Relaxed structures: Sr3Al2Ge4

Films of Sr3Al2Ge4 with (110) faces were cut to different thicknesses. Each has the bulk's composition, and bare surfaces. The in-plane lattice was held at the bulk's, and all atoms relaxed.

Sr3Al2Ge4 (C2/m), relaxed in r2SCAN+D3(BJ):
{"group": "C2/m", "cell": {"a": 12.595, "b": 4.165, "c": 8.822, "beta": 110.4}, "sites": [["Al", "4i", 0.2053, 0.5, 0.3509], ["Ge", "4i", 0.1072, 0, 0.3912], ["Ge", "4i", 0.2121, 0.5, 0.0558], ["Sr", "2a", 0, 0, 0], ["Sr", "4i", 0.1048, 0.5, 0.686]]}

The (110) surface of Sr3Al2Ge4 (C2/m), 3.9 Å film, relaxed in r2SCAN:
9
Lattice="8.879 -0.0577 0 -2.1762 6.3235 0 0 0 16.1013" pbc="T T F"
Sr 5.543 0.126 6.503
Ge -0.459 1.57 7.018
Ge 3.825 3.452 7.179
Al 2.124 1.587 7.279
Sr 6.712 4.828 8.051
Al 4.598 1.803 8.822
Ge 0.72 6.261 8.923
Ge 7.18 1.82 9.083
Sr 1.179 3.264 9.598

The (110) surface of Sr3Al2Ge4 (C2/m), 3.9 Å film, relaxed in PBEsol:
9
Lattice="8.7992 -0.0002 0 -2.1165 6.1972 0 0 0 16.1013" pbc="T T F"
Sr 5.488 0.207 6.499
Ge -0.459 1.589 6.987
Al 2.106 1.584 7.215
Ge 3.866 3.404 7.152
Sr 6.683 4.785 8.051
Al 4.577 1.788 8.886
Ge 0.7 6.166 8.949
Ge 7.142 1.783 9.114
Sr 1.195 3.165 9.603

The (110) surface of Sr3Al2Ge4 (C2/m), 3.9 Å film, relaxed in r2SCAN+D3(BJ):
9
Lattice="8.8218 -0.0518 0 -2.1584 6.2717 0 0 0 16.1013" pbc="T T F"
Sr 5.496 0.141 6.478
Ge -0.462 1.587 7.006
Ge 3.83 3.411 7.145
Al 2.104 1.583 7.269
Sr 6.672 4.793 8.051
Al 4.576 1.784 8.833
Ge 0.691 6.227 8.957
Ge 7.142 1.78 9.096
Sr 1.184 3.226 9.623

The (110) surface of Sr3Al2Ge4 (C2/m), 7.9 Å film, relaxed in r2SCAN:
18
Lattice="8.879 -0.0577 0 -2.1762 6.3235 0 0 0 20.0402" pbc="T T F"
Sr 5.534 0.46 6.517
Ge -0.426 1.925 6.914
Al 2.129 1.739 7.263
Ge 3.884 3.485 7.345
Sr 6.891 4.889 7.652
Ge 0.919 6.038 8.439
Ge 7.203 1.388 9.034
Al 4.436 1.834 9.212
Sr 0.948 3.129 9.822
Sr 3.606 5.147 10.218
Al 2.294 0.118 10.828
Ge 8.407 0.506 11.006
Ge 3.635 2.237 11.601
Sr 6.543 3.328 12.389
Ge 0.671 4.79 12.695
Al 4.602 0.213 12.777
Ge 7.157 0.027 13.126
Sr 1.197 1.492 13.524

The (110) surface of Sr3Al2Ge4 (C2/m), 7.9 Å film, relaxed in PBEsol:
18
Lattice="8.7992 -0.0002 0 -2.1165 6.1972 0 0 0 20.0402" pbc="T T F"
Sr 5.521 0.598 6.51
Ge -0.446 2.026 6.941
Al 2.105 1.786 7.247
Ge 3.867 3.551 7.33
Sr 6.843 4.963 7.872
Ge 1.024 6.001 8.448
Ge 7.127 1.559 9.095
Al 4.482 1.941 9.208
Sr 0.993 3.027 9.862
Sr 3.573 5.13 10.178
Al 2.201 0.019 10.832
Ge 8.355 0.401 10.945
Ge 3.543 2.157 11.592
Sr 6.522 3.194 12.169
Ge 0.699 4.606 12.71
Al 4.578 0.174 12.793
Ge 5.012 6.131 13.1
Sr 1.162 1.362 13.53

The (110) surface of Sr3Al2Ge4 (C2/m), 7.9 Å film, relaxed in r2SCAN+D3(BJ):
18
Lattice="8.8218 -0.0518 0 -2.1584 6.2717 0 0 0 20.0402" pbc="T T F"
Sr 5.498 0.467 6.511
Ge -0.429 1.924 6.923
Al 2.115 1.735 7.265
Ge 3.86 3.48 7.348
Sr 6.845 4.865 7.687
Ge 0.927 5.994 8.443
Ge 7.149 1.407 9.044
Al 4.423 1.835 9.213
Sr 0.951 3.101 9.825
Sr 3.579 5.112 10.215
Al 2.266 0.105 10.827
Ge 8.361 0.482 10.996
Ge 3.603 2.218 11.598
Sr 6.507 3.295 12.353
Ge 0.67 4.732 12.692
Al 4.573 0.206 12.775
Ge 7.117 0.016 13.117
Sr 1.191 1.474 13.53

The (110) surface of Sr3Al2Ge4 (C2/m), 11.8 Å film, relaxed in r2SCAN:
27
Lattice="8.879 -0.0577 0 -2.1762 6.3235 0 0 0 23.9791" pbc="T T F"
Sr 5.535 0.389 6.51
Ge -0.45 1.85 6.894
Al 2.125 1.661 7.176
Ge 3.832 3.479 7.32
Sr 6.832 4.853 7.823
Ge 0.922 6.063 8.477
Ge 7.204 1.523 9.084
Al 4.477 1.879 9.148
Sr 1.029 3.046 9.701
Sr 3.506 5.283 10.353
Al 2.25 0.135 10.843
Ge 8.492 0.21 10.882
Ge 3.724 2.2 11.545
Sr 6.721 3.39 11.99
Ge 0.84 4.638 12.434
Ge 7.127 0.246 13.097
Al 4.489 0.379 13.136
Sr 1.057 1.555 13.626
Sr 3.535 3.791 14.278
Al 0.087 4.959 14.831
Ge 6.239 5.257 14.895
Ge 3.642 0.774 15.503
Sr 6.611 1.927 16.156
Ge 0.732 3.359 16.659
Al 2.439 5.176 16.803
Ge 5.014 4.988 17.085
Sr 1.205 0.125 17.469

The (110) surface of Sr3Al2Ge4 (C2/m), 11.8 Å film, relaxed in PBEsol:
27
Lattice="8.7992 -0.0002 0 -2.1165 6.1972 0 0 0 23.9791" pbc="T T F"
Sr 5.487 0.517 6.523
Ge -0.47 1.905 6.914
Al 2.093 1.695 7.182
Ge 3.785 3.535 7.355
Sr 6.781 4.884 7.886
Ge 0.975 5.951 8.447
Ge 7.12 1.588 9.104
Al 4.435 1.914 9.167
Sr 1.018 3.013 9.713
Sr 3.499 5.245 10.364
Al 2.235 0.149 10.821
Ge 8.414 0.273 10.886
Ge 3.677 2.217 11.559
Sr 6.683 3.372 11.99
Ge 0.89 4.528 12.421
Ge 7.068 0.275 13.094
Al 4.448 0.399 13.158
Sr 1.067 1.5 13.615
Sr 3.548 3.732 14.266
Al 0.132 4.831 14.812
Ge 6.245 5.157 14.875
Ge 3.591 0.794 15.532
Sr 6.584 1.861 16.093
Ge 0.781 3.21 16.624
Al 2.473 5.05 16.797
Ge 5.036 4.84 17.065
Sr 1.195 0.031 17.456

The (110) surface of Sr3Al2Ge4 (C2/m), 11.8 Å film, relaxed in r2SCAN+D3(BJ):
27
Lattice="8.8218 -0.0518 0 -2.1584 6.2717 0 0 0 23.9791" pbc="T T F"
Sr 5.491 0.4 6.509
Ge -0.456 1.86 6.906
Al 2.105 1.66 7.182
Ge 3.807 3.473 7.33
Sr 6.785 4.829 7.843
Ge 0.919 6.019 8.485
Ge 7.152 1.527 9.094
Al 4.455 1.877 9.155
Sr 1.026 3.027 9.711
Sr 3.482 5.244 10.358
Al 2.233 0.133 10.846
Ge 8.436 0.215 10.886
Ge 3.698 2.19 11.543
Sr 6.68 3.367 11.99
Ge 0.84 4.596 12.436
Ge 7.082 0.247 13.093
Al 4.463 0.381 13.133
Sr 1.056 1.542 13.621
Sr 3.512 3.758 14.268
Al 0.084 4.909 14.824
Ge 6.208 5.206 14.885
Ge 3.619 0.766 15.494
Sr 6.575 1.905 16.136
Ge 0.731 3.313 16.649
Al 2.433 5.126 16.797
Ge 4.995 4.925 17.073
Sr 1.206 0.114 17.47

The (110) surface of Sr3Al2Ge4 (C2/m), 15.8 Å film, relaxed in r2SCAN:
36
Lattice="8.879 -0.0577 0 -2.1762 6.3235 0 0 0 27.9179" pbc="T T F"
Sr 5.547 0.367 6.522
Ge -0.446 1.817 6.902
Al 2.129 1.629 7.183
Ge 3.832 3.451 7.338
Sr 6.842 4.814 7.804
Ge 0.935 6.031 8.47
Ge 7.208 1.497 9.1
Al 4.478 1.851 9.164
Sr 1.027 3.031 9.691
Sr 3.517 5.245 10.351
Al 2.266 0.12 10.817
Ge 8.508 0.156 10.862
Ge 3.718 2.201 11.567
Sr 6.706 3.357 11.977
Ge 0.836 4.629 12.434
Ge 7.16 0.25 13.096
Al 4.499 0.373 13.113
Sr 1.091 1.519 13.56
Sr 3.482 3.88 14.358
Al 0.074 5.027 14.805
Ge 6.292 5.092 14.822
Ge 3.737 0.77 15.484
Sr 6.746 1.985 15.941
Ge 0.855 3.199 16.351
Ge 4.944 5.186 17.056
Al 2.307 5.28 17.101
Sr 1.056 0.155 17.567
Sr 3.546 2.368 18.227
Al 0.095 3.548 18.754
Ge 6.244 3.845 18.818
Ge 1.461 5.692 19.448
Sr 6.61 0.528 20.114
Ge 0.741 1.949 20.579
Al 2.443 3.771 20.735
Ge 5.018 3.582 21.016
Sr -0.974 5.033 21.396

The (110) surface of Sr3Al2Ge4 (C2/m), 15.8 Å film, relaxed in PBEsol:
36
Lattice="8.7992 -0.0002 0 -2.1165 6.1972 0 0 0 27.9179" pbc="T T F"
Sr 5.485 0.514 6.546
Ge -0.478 1.888 6.932
Al 2.083 1.679 7.201
Ge 3.771 3.523 7.382
Sr 6.779 4.859 7.867
Ge 0.976 5.936 8.449
Ge 7.111 1.581 9.13
Al 4.422 1.905 9.195
Sr 1.002 3.015 9.711
Sr 3.5 5.22 10.359
Al 2.242 0.158 10.802
Ge 8.42 0.236 10.872
Ge 3.655 2.248 11.593
Sr 6.651 3.359 11.985
Ge 0.87 4.536 12.425
Ge 7.088 0.295 13.097
Al 4.454 0.41 13.117
Sr 1.084 1.491 13.548
Sr 3.482 3.841 14.37
Al 0.113 4.923 14.801
Ge 6.278 5.037 14.821
Ge 3.697 0.797 15.493
Sr 6.715 1.973 15.933
Ge 0.911 3.084 16.325
Ge 4.946 5.096 17.046
Al 2.325 5.175 17.116
Sr 1.066 0.112 17.559
Sr 3.565 2.318 18.207
Al 0.144 3.428 18.723
Ge 6.255 3.752 18.788
Ge 1.474 5.594 19.469
Sr 6.587 0.473 20.051
Ge 0.796 1.809 20.536
Al 2.483 3.653 20.717
Ge 5.045 3.444 20.986
Sr -0.919 4.818 21.372

The (110) surface of Sr3Al2Ge4 (C2/m), 15.8 Å film, relaxed in r2SCAN+D3(BJ):
36
Lattice="8.8218 -0.0518 0 -2.1584 6.2717 0 0 0 27.9179" pbc="T T F"
Sr 5.5 0.381 6.53
Ge -0.454 1.831 6.922
Al 2.106 1.631 7.198
Ge 3.803 3.449 7.358
Sr 6.793 4.792 7.83
Ge 0.929 5.99 8.487
Ge 7.153 1.504 9.118
Al 4.453 1.853 9.18
Sr 1.021 3.014 9.709
Sr 3.491 5.209 10.364
Al 2.247 0.122 10.829
Ge 8.45 0.166 10.874
Ge 3.69 2.195 11.575
Sr 6.663 3.339 11.986
Ge 0.834 4.588 12.441
Ge 7.111 0.253 13.099
Al 4.471 0.375 13.116
Sr 1.085 1.514 13.562
Sr 3.462 3.846 14.356
Al 0.075 4.984 14.802
Ge 6.258 5.054 14.819
Ge 3.713 0.771 15.477
Sr 6.705 1.969 15.932
Ge 0.856 3.164 16.343
Ge 4.919 5.141 17.044
Al 2.3 5.237 17.089
Sr 1.056 0.151 17.554
Sr 3.525 2.345 18.209
Al 0.094 3.506 18.738
Ge 6.215 3.803 18.8
Ge 1.459 5.641 19.431
Sr 6.576 0.515 20.087
Ge 0.744 1.91 20.56
Al 2.44 3.729 20.72
Ge 5.001 3.528 20.996
Sr -0.953 4.978 21.388
